Relaxed structures from a DFT study of Ru on Y's site in Y3Al5O12 (Ia-3d)

They can include metastable forms and reference structures, such as a clean host or a free molecule. Learned potentials proposed many of the starting structures, and made any amorphous part.

A periodic cell (Al40O96RuY23, charge +1), relaxed in r2SCAN:
160
Lattice="0 0 -12.0104 0 12.0104 0 12.0104 0 0" pbc="T T T"
Al 8.988 1.498 -12.001
Al 3.008 4.501 -12.002
Al 0.003 6.001 -12.008
Al 3.011 10.481 -11.978
Al 5.982 12.002 -12.006
O 11.387 10.24 -11.655
O 5.371 1.768 -11.629
O 6.602 4.206 -11.634
O 0.61 7.808 -11.632
O 7.773 0.36 -11.403
O 4.217 5.634 -11.386
O 10.23 6.37 -11.404
O 1.75 11.57 -11.267
O 9.632 2.608 -10.788
O 2.404 3.356 -10.794
O 8.423 8.641 -10.799
O 3.626 9.362 -10.778
Y 0.032 3.002 -10.493
Al 6.008 2.979 -10.511
Y 6.022 8.994 -10.514
Al 12.001 9.04 -10.536
O 11.771 0.604 -10.175
O 0.378 5.4 -10.223
O 6.375 6.614 -10.22
O 5.603 11.396 -10.213
O 3.181 1.055 -9.668
O 8.645 4.782 -9.618
O 2.611 7.249 -9.602
O 9.409 10.805 -9.623
O 7.232 2.382 -9.377
O 4.759 3.52 -9.386
O 10.842 8.416 -9.376
O 1.251 9.748 -9.444
Ru 1.504 11.82 -9.19
Al 2.955 3 -8.993
Al 9.023 2.995 -9.007
Al 1.498 6.008 -9.004
Y 4.506 6.002 -9.006
Al 7.516 6.002 -9.013
Y 10.516 5.99 -9.007
Al 3.027 9.002 -9.008
Al 9.03 9.012 -9.016
Al 4.452 11.994 -9.013
Y 7.506 12.006 -9.013
Al 10.561 12.006 -9.025
O 1.226 2.406 -8.633
O 10.804 3.604 -8.637
O 4.789 8.436 -8.634
O 7.239 9.616 -8.647
O 9.42 1.193 -8.406
O 2.639 4.798 -8.413
O 8.656 7.221 -8.416
O 3.245 10.838 -8.405
O 11.828 11.346 -7.951
O 5.592 0.602 -7.815
O 6.369 5.391 -7.81
O 0.37 6.612 -7.79
Al 0.008 2.988 -7.505
Y 6.001 2.996 -7.512
Y 0.025 8.982 -7.5
Al 6.024 9.016 -7.509
O 3.599 2.624 -7.242
O 8.412 3.359 -7.225
O 2.388 8.642 -7.243
O 9.641 9.389 -7.24
O 1.775 0.373 -6.621
O 10.224 5.635 -6.609
O 4.218 6.38 -6.624
O 7.78 11.642 -6.626
O 11.414 1.767 -6.386
O 0.602 4.213 -6.373
O 6.616 7.794 -6.384
O 5.38 10.23 -6.4
Al 0.044 0.014 -6.014
Al 5.989 0.001 -6.014
Al 2.99 1.502 -6.026
Y 9.011 1.495 -6.013
Y 3 4.504 -6.005
Al 9.01 4.497 -6.008
Al 6.005 6.002 -6.011
Al 12.009 5.998 -6.002
Al 3.002 7.509 -6.015
Y 9.009 7.505 -6.01
Y 2.97 10.523 -6.005
Al 9.003 10.507 -6.03
O 0.599 10.225 -5.653
O 6.598 1.782 -5.649
O 5.395 4.214 -5.645
O 11.408 7.798 -5.64
O 10.253 11.632 -5.489
O 4.204 0.37 -5.406
O 7.792 5.632 -5.41
O 1.788 6.376 -5.407
O 2.398 2.631 -4.798
O 9.617 3.363 -4.794
O 3.597 8.645 -4.802
O 8.41 9.385 -4.801
Y 0.001 3.002 -4.504
Al 6.001 2.999 -4.51
Y 5.996 9.008 -4.514
Al 12.005 9.017 -4.507
O 0.365 0.594 -4.214
O 11.643 5.4 -4.216
O 5.634 6.608 -4.223
O 6.365 11.402 -4.226
O 8.643 1.198 -3.617
O 3.368 4.79 -3.609
O 9.379 7.221 -3.61
O 2.623 10.794 -3.608
O 4.787 2.398 -3.373
O 7.22 3.596 -3.376
O 1.209 8.411 -3.372
O 10.796 9.633 -3.374
Al 1.502 0.003 -3
Y 4.495 0 -3.018
Y 10.507 0.001 -3.007
Al 3.003 3.004 -3.01
Al 9.008 2.996 -3.005
Y 1.5 6.003 -3.004
Al 4.503 6.006 -3.006
Y 7.506 6.001 -3.006
Al 10.509 6.003 -3
Al 2.999 9.009 -3.007
Al 9.005 9.008 -3.009
Al 7.496 12.005 -3.006
O 10.795 2.382 -2.628
O 1.214 3.6 -2.632
O 7.216 8.408 -2.642
O 4.782 9.614 -2.638
O 2.631 1.217 -2.396
O 9.378 4.784 -2.399
O 3.368 7.224 -2.4
O 8.637 10.799 -2.393
O 6.355 0.592 -1.787
O 5.633 5.397 -1.787
O 11.644 6.608 -1.783
O 0.39 11.417 -1.759
Al 0 2.992 -1.498
Y 6.003 2.998 -1.502
Al 5.997 9.002 -1.508
Y 12.006 8.995 -1.508
O 8.397 2.623 -1.214
O 3.604 3.367 -1.21
O 9.614 8.635 -1.222
O 2.391 9.385 -1.2
O 10.224 0.374 -0.569
O 1.793 5.635 -0.597
O 7.796 6.366 -0.6
O 4.169 11.642 -0.591
O 0.615 1.765 -0.364
O 11.415 4.205 -0.363
O 5.398 7.786 -0.373
O 6.589 10.219 -0.367
Al 11.986 0 -0.002
Y 2.976 1.507 -0.023
Y 9.016 4.494 0
Al 6.007 5.999 0
Y 3.006 7.499 -0.014
Al 9.015 7.499 -0.006
Y 8.991 10.504 -0.014

A periodic cell (Al40O96RuY23, charge +3, atomic moments summing to 1.9 μB), relaxed in r2SCAN:
160
Lattice="0 0 -12.0104 0 12.0104 0 12.0104 0 0" pbc="T T T"
Al 9.005 1.5 -11.981
Al 3.003 4.5 -11.987
Al 6.005 6.005 -12.005
Al 3.009 10.498 -11.997
Al 5.992 12.008 -12.005
O 5.358 1.772 -11.6
O 6.614 4.212 -11.628
O 0.611 7.808 -11.625
O 11.423 10.251 -11.638
O 7.778 0.366 -11.385
O 4.216 5.629 -11.373
O 10.229 6.374 -11.403
O 1.794 11.637 -11.374
O 9.665 2.608 -10.768
O 2.393 3.346 -10.759
O 8.422 8.651 -10.789
O 3.582 9.383 -10.768
Al 6.029 2.987 -10.505
Y 0.016 3.075 -10.537
Al -0.001 9.039 -10.515
Y 6.014 9.003 -10.511
O 0.367 5.39 -10.226
O 6.367 6.625 -10.202
O 5.58 11.406 -10.203
O 11.909 0.566 -10.038
O 8.655 4.785 -9.598
O 2.61 7.229 -9.593
O 9.432 10.814 -9.61
O 3.171 1.153 -9.53
O 7.247 2.388 -9.368
O 4.793 3.557 -9.377
O 10.824 8.409 -9.37
O 1.206 9.707 -9.371
Al 4.466 0.019 -9.01
Y 7.505 0.002 -9.005
Al 3.046 3.048 -9.005
Al 9.029 2.999 -9
Al 1.486 6.002 -9.009
Y 4.513 6.017 -9.007
Al 7.517 6.01 -9.002
Y 10.504 6.022 -9.009
Al 2.956 8.986 -9.035
Al 9.022 9.014 -9.008
Al 10.544 12.009 -8.99
Ru 1.494 0.168 -8.812
O 1.207 2.184 -8.574
O 10.852 3.597 -8.648
O 4.749 8.511 -8.632
O 7.235 9.631 -8.64
O 9.429 1.206 -8.393
O 2.594 4.758 -8.422
O 8.648 7.233 -8.398
O 3.115 10.975 -8.419
O 5.583 0.615 -7.802
O 6.373 5.393 -7.799
O 0.373 6.621 -7.79
O 11.826 11.491 -7.837
Y 6.04 3.029 -7.498
Al 11.969 2.975 -7.46
Y 0.019 8.955 -7.5
Al 6.008 9.036 -7.507
O 3.601 2.654 -7.247
O 8.43 3.366 -7.215
O 2.403 8.674 -7.232
O 9.654 9.417 -7.233
O 1.79 0.421 -6.81
O 10.233 5.638 -6.608
O 4.213 6.378 -6.643
O 7.765 11.649 -6.62
O 0.612 4.198 -6.386
O 6.599 7.808 -6.386
O 5.348 10.248 -6.397
O 11.405 1.759 -6.346
Al 5.982 0.006 -6.007
Al 3.042 1.543 -6.027
Y 8.97 1.51 -5.975
Y 3.007 4.523 -5.981
Al 9.017 4.511 -5.994
Al -0.001 6.004 -6.001
Al 6.007 6.014 -6.005
Al 3.005 7.506 -6.026
Y 9.005 7.51 -6.002
Al 8.98 10.511 -6.018
Al 11.959 0 -5.948
Y 2.988 10.477 -5.926
O 0.605 10.256 -5.656
O 6.58 1.791 -5.64
O 5.388 4.224 -5.634
O 11.415 7.805 -5.634
O 4.16 0.357 -5.409
O 7.793 5.643 -5.406
O 1.789 6.377 -5.416
O 10.214 11.638 -5.442
O 2.387 2.618 -4.807
O 9.62 3.373 -4.78
O 3.602 8.632 -4.798
O 8.395 9.386 -4.795
Al 5.993 3.011 -4.494
Y 12.003 3.027 -4.479
Y 6.013 9.006 -4.497
Al 12.006 9.026 -4.503
O 0.407 0.586 -4.246
O 11.648 5.398 -4.218
O 5.628 6.612 -4.221
O 6.357 11.418 -4.223
O 8.637 1.209 -3.613
O 3.363 4.784 -3.61
O 9.382 7.227 -3.609
O 2.636 10.788 -3.617
O 4.777 2.396 -3.367
O 7.217 3.601 -3.363
O 1.212 8.415 -3.377
O 10.794 9.639 -3.376
Al 7.495 0.004 -2.998
Y 10.497 -0.001 -2.988
Al 3 3.003 -3
Al 9.004 3.002 -2.991
Y 1.501 6.005 -2.997
Al 4.503 6 -3
Y 7.506 6.009 -2.996
Al 10.509 6.008 -3
Al 3.003 8.997 -2.989
Al 9.007 9.011 -3
Al 1.515 12.005 -3.006
Y 4.51 12.007 -2.983
O 10.796 2.365 -2.627
O 1.211 3.59 -2.627
O 7.22 8.412 -2.631
O 4.784 9.609 -2.634
O 2.627 1.213 -2.385
O 9.383 4.786 -2.39
O 3.365 7.215 -2.395
O 8.643 10.813 -2.383
O 6.367 0.61 -1.774
O 5.63 5.396 -1.778
O 11.648 6.613 -1.784
O 0.384 11.417 -1.79
Y 6.004 3.004 -1.495
Al 12.004 2.983 -1.497
Al 5.999 9.004 -1.497
Y 12.004 8.992 -1.505
O 8.411 2.623 -1.197
O 3.594 3.37 -1.2
O 9.622 8.645 -1.214
O 2.396 9.381 -1.209
O 1.788 5.631 -0.586
O 7.792 6.376 -0.591
O 4.201 11.644 -0.605
O 10.262 0.374 -0.5
O 11.41 4.21 -0.37
O 5.388 7.792 -0.36
O 6.593 10.225 -0.356
O 0.592 1.775 -0.333
Y 2.98 1.498 -0.047
Y 9 4.509 0.001
Al 0 6.02 -0.003
Y 3.008 7.5 -0.013
Al 9.014 7.51 0.001
Y 8.999 10.507 -0.005
Al 0.051 11.979 -0.032

A periodic cell (Al40O96RuY23, charge -3), relaxed in r2SCAN:
160
Lattice="0 0 -12.0104 0 12.0104 0 12.0104 0 0" pbc="T T T"
Al 0.022 0.002 -11.975
Al 9.016 1.501 -12.008
Y 9.018 4.5 -11.997
Al 0.002 5.992 -11.996
Al 9.006 7.508 -11.997
Y 9.028 10.517 -11.991
Y 2.975 1.453 -11.92
O 5.444 1.791 -11.663
O 0.593 7.779 -11.664
O 6.616 4.215 -11.642
O 11.385 10.213 -11.641
O 1.783 11.617 -11.609
O 7.804 0.363 -11.411
O 4.236 5.619 -11.437
O 10.218 6.377 -11.395
O 9.57 2.656 -10.799
O 2.388 3.397 -10.802
O 8.411 8.642 -10.785
O 3.676 9.343 -10.841
Y 0.028 2.912 -10.461
Al 5.998 3 -10.508
Al 0.011 9.002 -10.52
Y 6.01 9.016 -10.512
O 11.525 0.683 -10.321
O 0.377 5.428 -10.219
O 6.4 6.594 -10.237
O 5.648 11.419 -10.238
O 3.489 1.313 -9.69
O 2.678 7.168 -9.666
O 8.646 4.799 -9.61
O 9.394 10.811 -9.605
O 1.321 9.479 -9.489
O 7.21 2.403 -9.371
O 4.809 3.65 -9.376
O 10.807 8.425 -9.377
Al 4.441 0.017 -9.046
Al 10.574 0.038 -9.025
Al 2.982 2.967 -9.009
Al 9.005 3.006 -9.005
Al 1.526 5.994 -9.001
Y 4.521 5.984 -9.01
Al 7.524 6.012 -9.006
Y 10.54 6.021 -8.993
Al 3.05 8.955 -9.024
Al 9.035 9.03 -8.995
Y 7.507 12.009 -9.007
O 4.846 8.325 -8.657
O 7.224 9.617 -8.65
O 1.22 2.601 -8.615
O 10.767 3.613 -8.62
O 9.367 1.231 -8.416
O 2.683 4.816 -8.371
O 8.652 7.227 -8.401
O 3.551 10.657 -8.439
Ru 1.502 11.266 -8.263
O 5.62 0.597 -7.808
O 6.4 5.406 -7.787
O 0.389 6.565 -7.782
O 11.464 11.442 -7.655
Y 5.986 2.983 -7.514
Al 11.999 3.021 -7.484
Al 6.016 8.999 -7.516
Y 0.111 9.124 -7.512
O 2.464 8.494 -7.254
O 3.629 2.633 -7.21
O 8.387 3.381 -7.211
O 9.568 9.379 -7.205
O 10.22 5.636 -6.603
O 4.25 6.342 -6.573
O 7.79 11.653 -6.615
O 1.682 0.481 -6.476
O 6.617 7.785 -6.374
O 5.446 10.208 -6.376
O 11.338 1.833 -6.34
O 0.595 4.227 -6.331
Y 2.893 10.515 -6.121
Al 11.964 0.016 -5.952
Al 2.993 1.513 -5.998
Y 9.004 1.505 -6.013
Y 2.998 4.494 -6.017
Al 9.003 4.509 -6.003
Al 0.008 6.018 -6.001
Al 6.021 5.997 -6.003
Al 3.034 7.474 -5.978
Y 9.035 7.524 -6.013
Al 8.998 10.519 -5.996
Al 5.979 11.998 -6.027
O 6.603 1.778 -5.639
O 5.422 4.207 -5.633
O 11.407 7.78 -5.618
O 0.54 10.256 -5.491
O 4.206 0.37 -5.421
O 7.799 5.643 -5.389
O 1.8 6.358 -5.37
O 10.169 11.66 -5.322
O 2.411 2.657 -4.776
O 9.588 3.385 -4.776
O 3.607 8.621 -4.777
O 8.396 9.377 -4.782
Al 6.008 2.989 -4.505
Y 12.002 3.004 -4.491
Y 5.978 9.017 -4.521
Al 11.98 8.981 -4.471
O 0.326 0.658 -4.165
O 11.634 5.404 -4.204
O 5.644 6.601 -4.211
O 6.362 11.405 -4.224
O 8.614 1.23 -3.591
O 3.38 4.782 -3.592
O 9.369 7.214 -3.599
O 2.615 10.784 -3.561
O 4.795 2.388 -3.374
O 7.214 3.61 -3.372
O 1.203 8.373 -3.355
O 10.764 9.576 -3.339
Y 10.492 0.003 -2.981
Al 3.001 2.989 -2.989
Al 8.997 3.006 -2.994
Y 1.502 5.999 -2.997
Al 4.509 5.996 -3.002
Y 7.507 6.005 -3.003
Al 10.505 6.005 -2.993
Al 2.996 9.004 -3.015
Al 8.993 9.006 -2.994
Al 1.477 12.003 -2.991
Y 4.474 11.997 -3.017
Al 7.49 12.009 -3.009
O 10.778 2.43 -2.616
O 1.212 3.617 -2.623
O 7.215 8.392 -2.641
O 4.794 9.607 -2.633
O 2.626 1.211 -2.425
O 9.367 4.795 -2.391
O 3.38 7.207 -2.401
O 8.614 10.79 -2.403
O 6.368 0.603 -1.797
O 5.647 5.394 -1.792
O 11.634 6.594 -1.779
O 0.321 11.374 -1.813
Y 5.996 2.99 -1.497
Al 12.007 3.016 -1.485
Y 0.005 9.02 -1.491
Al 6.011 9.006 -1.506
O 8.398 2.635 -1.212
O 3.615 3.35 -1.215
O 9.592 8.636 -1.205
O 2.409 9.334 -1.224
O 10.204 0.368 -0.647
O 1.792 5.625 -0.614
O 7.8 6.375 -0.608
O 4.247 11.623 -0.61
O 0.615 1.795 -0.394
O 5.426 7.779 -0.382
O 6.627 10.214 -0.378
O 11.399 4.218 -0.347
Al 3.008 4.488 -0.013
Al 6.016 5.997 -0.003
Y 3.012 7.494 -0.001
Al 3.016 10.487 -0.018
Al 6.009 12.008 -0.003

A periodic cell (Al40O96RuY23, charge -2, atomic moments summing to 1 μB), relaxed in r2SCAN:
160
Lattice="0 0 -12.0104 0 12.0104 0 12.0104 0 0" pbc="T T T"
Al 0.024 0.004 -11.976
Y 9.019 4.502 -12.001
Al 0.006 5.996 -11.994
Al 9.01 7.51 -12.002
Y 9.027 10.52 -11.997
Y 2.975 1.459 -11.922
O 5.441 1.79 -11.663
O 6.614 4.218 -11.645
O 0.609 7.793 -11.647
O 11.391 10.216 -11.635
O 1.784 11.611 -11.571
O 7.804 0.364 -11.411
O 4.231 5.624 -11.432
O 10.224 6.383 -11.395
O 9.572 2.655 -10.799
O 2.384 3.397 -10.801
O 8.415 8.644 -10.787
O 3.655 9.346 -10.832
Y 0.029 2.914 -10.467
Al 5.998 3.003 -10.511
Al 0.014 9.014 -10.512
Y 6.017 9.015 -10.517
O 11.531 0.682 -10.319
O 0.376 5.427 -10.215
O 6.393 6.604 -10.235
O 5.647 11.412 -10.238
O 3.483 1.31 -9.69
O 8.643 4.802 -9.611
O 2.667 7.185 -9.648
O 9.392 10.81 -9.605
O 7.21 2.402 -9.373
O 4.805 3.65 -9.378
O 10.817 8.431 -9.365
O 1.302 9.525 -9.425
Al 4.456 0.03 -9.052
Y 7.507 0.002 -9.011
Al 10.558 0.044 -9.039
Al 2.979 2.968 -9.012
Al 9.002 3.008 -9.008
Al 1.52 5.998 -8.999
Y 4.518 5.979 -9.015
Al 7.52 6.017 -9.008
Y 10.532 6.01 -9
Al 3.064 8.951 -9.03
Al 9.032 9.029 -8.999
O 4.836 8.349 -8.653
O 1.219 2.563 -8.609
O 10.769 3.616 -8.623
O 7.229 9.616 -8.645
O 9.367 1.23 -8.411
O 2.67 4.813 -8.375
O 8.653 7.23 -8.403
O 3.51 10.696 -8.444
Ru 1.502 11.334 -8.333
O 5.622 0.596 -7.808
O 6.394 5.41 -7.79
O 0.384 6.594 -7.783
O 11.504 11.445 -7.694
Y 5.987 2.988 -7.518
Al 11.998 3.023 -7.489
Al 6.018 9.002 -7.514
Y 0.061 9.085 -7.496
O 3.623 2.627 -7.215
O 8.386 3.381 -7.213
O 2.448 8.55 -7.242
O 9.594 9.381 -7.207
O 10.221 5.641 -6.604
O 4.24 6.354 -6.588
O 7.786 11.646 -6.615
O 1.702 0.416 -6.524
O 6.619 7.79 -6.374
O 5.42 10.208 -6.379
O 11.359 1.823 -6.344
O 0.59 4.233 -6.34
Y 2.943 10.498 -6.083
Al 2.989 1.503 -6.012
Y 8.997 1.508 -6.014
Y 2.996 4.492 -6.018
Al 9.004 4.51 -6.005
Al 0.005 6.017 -6.001
Al 6.015 6 -6.006
Al 3.025 7.481 -5.99
Y 9.024 7.517 -6.012
Al 8.996 10.516 -6
Al 5.982 12.001 -6.027
Al 11.95 0.021 -5.949
O 6.599 1.778 -5.642
O 5.414 4.211 -5.639
O 11.41 7.792 -5.632
O 0.556 10.244 -5.548
O 4.197 0.357 -5.428
O 7.796 5.644 -5.393
O 1.797 6.365 -5.381
O 10.178 11.655 -5.347
O 2.395 2.638 -4.791
O 9.595 3.383 -4.782
O 3.604 8.634 -4.79
O 8.395 9.377 -4.788
Al 6.004 2.993 -4.508
Y 11.999 3.012 -4.492
Y 5.99 9.014 -4.515
Al 11.989 8.992 -4.48
O 0.337 0.639 -4.183
O 11.635 5.412 -4.206
O 5.64 6.605 -4.218
O 6.361 11.406 -4.229
O 8.621 1.227 -3.602
O 3.376 4.778 -3.603
O 9.374 7.22 -3.603
O 2.619 10.785 -3.592
O 4.79 2.387 -3.38
O 7.214 3.609 -3.376
O 1.206 8.383 -3.364
O 10.774 9.59 -3.352
Al 7.494 -0.001 -3.015
Y 10.496 0.007 -2.977
Al 2.998 2.986 -2.994
Al 8.999 3.007 -2.997
Y 1.502 5.998 -2.997
Al 4.507 5.993 -3.009
Y 7.507 6.005 -3.004
Al 10.507 6.011 -2.991
Al 2.998 9.003 -3.015
Al 8.999 9.008 -2.998
Al 1.484 12.001 -2.996
Y 4.482 12.003 -3.007
O 10.783 2.424 -2.621
O 1.212 3.615 -2.629
O 7.218 8.395 -2.642
O 4.793 9.606 -2.638
O 2.628 1.207 -2.425
O 9.37 4.797 -2.394
O 3.378 7.208 -2.411
O 8.62 10.792 -2.408
O 6.372 0.603 -1.8
O 5.644 5.396 -1.795
O 11.638 6.605 -1.776
O 0.333 11.377 -1.811
Y 5.995 2.993 -1.5
Al 12.009 3.015 -1.487
Y 0.007 9.02 -1.491
Al 6.01 9.007 -1.508
O 8.4 2.637 -1.216
O 3.611 3.351 -1.217
O 9.601 8.64 -1.209
O 2.414 9.342 -1.231
O 10.209 0.37 -0.648
O 1.792 5.631 -0.614
O 7.8 6.378 -0.608
O 4.245 11.626 -0.614
O 0.619 1.792 -0.395
O 5.419 7.784 -0.381
O 6.627 10.215 -0.379
O 11.404 4.219 -0.349
Al 6.012 -0.001 -0.006
Al 9.016 1.503 -0.001
Al 3.005 4.489 -0.012
Al 6.015 5.999 -0.005
Y 3.015 7.494 -0.01
Al 3.017 10.491 -0.021

A periodic cell (Al40O96RuY23, atomic moments summing to 1 μB), relaxed in r2SCAN:
160
Lattice="0 0 -12.0104 0 12.0104 0 12.0104 0 0" pbc="T T T"
Y 2.958 1.464 -11.992
Al 9.003 1.498 -12
Al 3 4.487 -12.001
Y 9.008 4.503 -12.005
Al 6.003 6.001 -12.008
Y 2.995 7.497 -12.008
Y 9.018 10.512 -12.008
Al 0.036 11.997 -11.995
Al 5.992 12.005 -12.002
O 0.594 7.779 -11.667
O 5.382 1.776 -11.615
O 6.612 4.209 -11.634
O 11.399 10.218 -11.645
O 1.787 11.629 -11.528
O 7.782 0.366 -11.393
O 4.221 5.619 -11.403
O 10.218 6.373 -11.409
O 9.615 2.628 -10.788
O 2.389 3.361 -10.77
O 8.404 8.647 -10.797
O 3.612 9.375 -10.8
Y 0.013 2.98 -10.515
Al 6.013 2.992 -10.504
Y 5.994 9.012 -10.507
Al 12.004 8.991 -10.524
O 11.745 0.65 -10.201
O 0.369 5.399 -10.225
O 6.37 6.611 -10.216
O 5.595 11.407 -10.204
O 3.255 1.19 -9.552
O 8.642 4.791 -9.606
O 2.664 7.192 -9.62
O 9.418 10.815 -9.61
O 7.228 2.392 -9.366
O 4.787 3.581 -9.376
O 10.778 8.395 -9.387
O 1.213 9.475 -9.392
Y 7.508 0.001 -9.007
Al 10.581 0.018 -9.031
Al 3.013 3.016 -8.993
Al 9.018 2.999 -9.006
Al 1.504 6.007 -9.017
Y 4.507 6.009 -9.007
Al 7.508 6.008 -9.004
Y 10.512 6.019 -9.014
Al 2.961 9.019 -9.025
Al 9.019 9.017 -9.014
Al 4.435 11.99 -8.991
Ru 1.517 0.302 -8.698
O 1.211 2.372 -8.562
O 10.805 3.61 -8.643
O 4.777 8.445 -8.636
O 7.229 9.626 -8.642
O 9.411 1.208 -8.406
O 2.622 4.777 -8.401
O 8.633 7.227 -8.396
O 3.248 10.831 -8.365
O 5.602 0.601 -7.799
O 6.376 5.394 -7.792
O 0.374 6.606 -7.799
O 11.768 11.466 -7.823
Y 6.011 3.009 -7.5
Al 11.973 3.017 -7.474
Y 0.043 9.028 -7.547
Al 6.008 9.02 -7.51
O 3.627 2.654 -7.213
O 8.412 3.37 -7.219
O 2.399 8.629 -7.212
O 9.631 9.404 -7.233
O 1.791 0.451 -6.636
O 10.225 5.64 -6.614
O 4.221 6.374 -6.613
O 7.783 11.653 -6.615
O 11.386 1.795 -6.356
O 0.601 4.225 -6.368
O 6.606 7.799 -6.38
O 5.392 10.233 -6.383
Al 5.993 0.003 -6.009
Al 11.998 0.016 -5.995
Al 3.041 1.537 -5.991
Y 9.002 1.509 -6.001
Y 3.004 4.514 -5.993
Al 9.008 4.513 -6.004
Al 0.002 6.019 -6.01
Al 6.009 6.009 -6.004
Al 3.01 7.508 -6.002
Y 9.019 7.518 -6.017
Y 2.986 10.505 -6.023
Al 8.999 10.515 -6.018
O 11.412 7.805 -5.655
O 6.598 1.791 -5.639
O 5.404 4.222 -5.628
O 0.613 10.25 -5.648
O 4.205 0.366 -5.398
O 7.795 5.645 -5.404
O 1.794 6.375 -5.399
O 10.225 11.643 -5.431
O 2.401 2.642 -4.783
O 9.608 3.38 -4.788
O 3.615 8.649 -4.796
O 8.399 9.386 -4.8
Al 6.003 3.005 -4.496
Y 12.007 3.017 -4.496
Al 0.001 9.019 -4.522
Y 6.004 9.014 -4.506
O 0.38 0.607 -4.232
O 11.639 5.407 -4.225
O 5.636 6.611 -4.216
O 6.369 11.412 -4.218
O 8.636 1.217 -3.615
O 3.372 4.785 -3.602
O 9.375 7.224 -3.616
O 2.632 10.795 -3.61
O 4.787 2.395 -3.369
O 7.217 3.605 -3.364
O 1.213 8.406 -3.389
O 10.791 9.618 -3.39
Al 7.503 0.005 -3.002
Y 10.505 0.002 -2.998
Al 2.999 3 -2.99
Al 9.002 3.005 -3.001
Y 1.5 6.006 -3.003
Al 4.505 6.001 -3
Y 7.506 6.006 -3.003
Al 10.506 6.008 -3.009
Al 3.002 9.005 -3.007
Al 9.008 9.011 -3.009
Al 1.497 12.004 -3
Y 4.5 12.006 -2.989
O 10.79 2.397 -2.636
O 1.207 3.611 -2.635
O 7.221 8.408 -2.636
O 4.793 9.611 -2.635
O 2.627 1.211 -2.402
O 9.375 4.792 -2.398
O 3.37 7.215 -2.407
O 8.641 10.803 -2.398
O 6.377 0.612 -1.782
O 5.636 5.393 -1.785
O 11.64 6.601 -1.795
O 0.34 11.4 -1.813
Y 5.993 2.993 -1.491
Al 12.002 3.007 -1.502
Y 0.005 9.012 -1.512
Al 6.006 9.007 -1.499
O 8.404 2.629 -1.21
O 3.6 3.354 -1.204
O 9.611 8.639 -1.222
O 2.405 9.355 -1.227
O 10.232 0.373 -0.571
O 1.789 5.619 -0.604
O 7.789 6.373 -0.602
O 4.231 11.632 -0.612
O 0.605 1.797 -0.383
O 11.396 4.212 -0.361
O 5.4 7.788 -0.369
O 6.607 10.223 -0.362
Al 12.008 6.001 -0.005
Al 9.005 7.51 -0.002
Al 3.004 10.497 -0.013
